CsIn2 (Imma)

CsIn2 was modelled from CsHg2 (Imma) by replacing Hg by In.

Method
Structure relaxed by r2SCAN in our DFT code. Also run on that structure: the hybrid HSEsol+SOC (our DFT code). Relaxed separately: the hybrid HSE06 (our DFT code) and PBEsol (our DFT code).

Computing times, on virtual CPUs of a shared Intel Xeon server
Method | k-points | One run
r2SCAN (our DFT code) | 8×8×8 | 2.9 min on 1 CPU
PBEsol (our DFT code) | 8×8×8 | 2.2 min on 1 CPU
r2SCAN+SOC (our DFT code) | 8×8×8 | 3.3 min on 2 CPUs
TASK (VASP) | 8×8×8 | not given
HSEsol+SOC (our DFT code) | 7×7×7 | 5.4 min on 16 CPUs
HSE06 (our DFT code) | 7×7×7 | 80 s on 8 CPUs
One run is the wall time to compute the 6-atom cell from scratch, at fixed geometry with those k-points, plus any analysis of its bands, orbitals and charges, which differs between methods.

HSE06 tends to make a metal's bands too wide and its moments too large, so a GGA is often nearer to measurement. HSEsol+SOC tends to make a metal's bands too wide and its moments too large, so a GGA is often nearer to measurement. HSEsol is HSE06's screened hybrid on PBEsol in place of PBE. The density of states is a broadened average over interpolated bands, and can be 20% or more from the value at the Fermi level itself.

Structure
The crystal is orthorhombic (Imma). Its primitive cell in extended XYZ format, in Å:
6
Lattice="-2.6888 4.74 4.3135 2.6888 -4.74 4.3135 2.6888 4.74 -4.3135" pbc="T T T"
Cs 0 7.11 0.817
Cs 2.689 -2.37 3.496
In 2.689 0.84 1.362
In 0 3.899 2.951
In 2.689 3.899 1.362
In 0 0.84 2.951

Stability
At 0 K, r2SCAN finds no imaginary vibration at the zone centre.

Properties
Property | r2SCAN | HSE06 | PBEsol | HSEsol+SOC
Formation energy (eV/atom) | −0.207 | −0.100 | −0.120 | n/a
Volume per atom (Å³) | 36.65 | 37.18 | 34.64 | n/a
Bulk modulus (GPa) | n/a | 16 | 21 | n/a
Density of states at E_F (states/eV per atom) | 0.77 | 0.70 | 0.80 | 0.68
Shear modulus (GPa) | n/a | 7 | 10 | n/a
Debye temperature from elasticity (K) | n/a | 117 | 136 | n/a
Highest phonon at Γ (cm⁻¹) | 106 | 103 | 114 | n/a

It has no band gap in r2SCAN, and the states at the Fermi level are mainly In p. It has none in HSEsol+SOC or HSE06 either. Local-orbital BLYP in the program SIESTA has no result, as it relaxes the crystal to another structure. The machine-learned potential PET-OMat-S has no result, as it relaxes the crystal to another structure.